Tetragonal Pt6GaPb from first principles

This crystal was modelled from Pt6GaBi (P4/mmm; itself made from Pt3Sn by substitution) by replacing Bi by Pb.

VASP relaxed the cell in r2SCAN, with PBE PAW potentials (Ga_d, Pt, Pb_d), a 450 eV cutoff, Gaussian smearing of 0.1 eV. A copy was also relaxed with PBE (VASP) and the machine-learned potential PET-OMAD-S.

Computing times, on virtual CPUs of a shared server
Method | k-points | One run
r2SCAN (VASP) | 9×9×5 | not given
r2SCAN (GPAW) | 9×9×5 | 2.2 min on 8 CPUs
PBE (VASP) | 9×9×5 | not given
r2SCAN+rVV10 (VASP) | 9×9×5 | not given
PET-OMAD-S | n/a | under 1 s on 1 CPU
One run is the wall time to compute the 8-atom cell from scratch, at fixed geometry with those k-points, plus any analysis of its bands, orbitals and charges, which differs between methods.

The density of states is a broadened average over interpolated bands, and can be 20% or more from the value at the Fermi level itself.

{"space_group": "P4/mmm (No. 123)", "abc_angstrom": [4.007, 4.007, 8.024], "angles": [90, 90, 90], "sites": [["Ga", "1b", 0, 0, 0.5], ["Pt", "4i", 0, 0.5, 0.2676], ["Pt", "1c", 0.5, 0.5, 0], ["Pt", "1d", 0.5, 0.5, 0.5], ["Pb", "1a", 0, 0, 0]]}

Method | Formation energy (eV/atom) | Volume per atom (Å³) | Bulk modulus (GPa) | Density of states at E_F (states/eV per atom)
r2SCAN | −0.298 | 16.11 | n/a | 0.48
PBE | −0.262 | 16.48 | n/a | 0.53
PET-OMAD-S | −0.276 | 15.81 | 194 | n/a

It has no band gap in r2SCAN, and the states at the Fermi level are mainly Pt d.

At 0 K, PET-OMAD-S finds no imaginary vibration in a supercell of 32 atoms.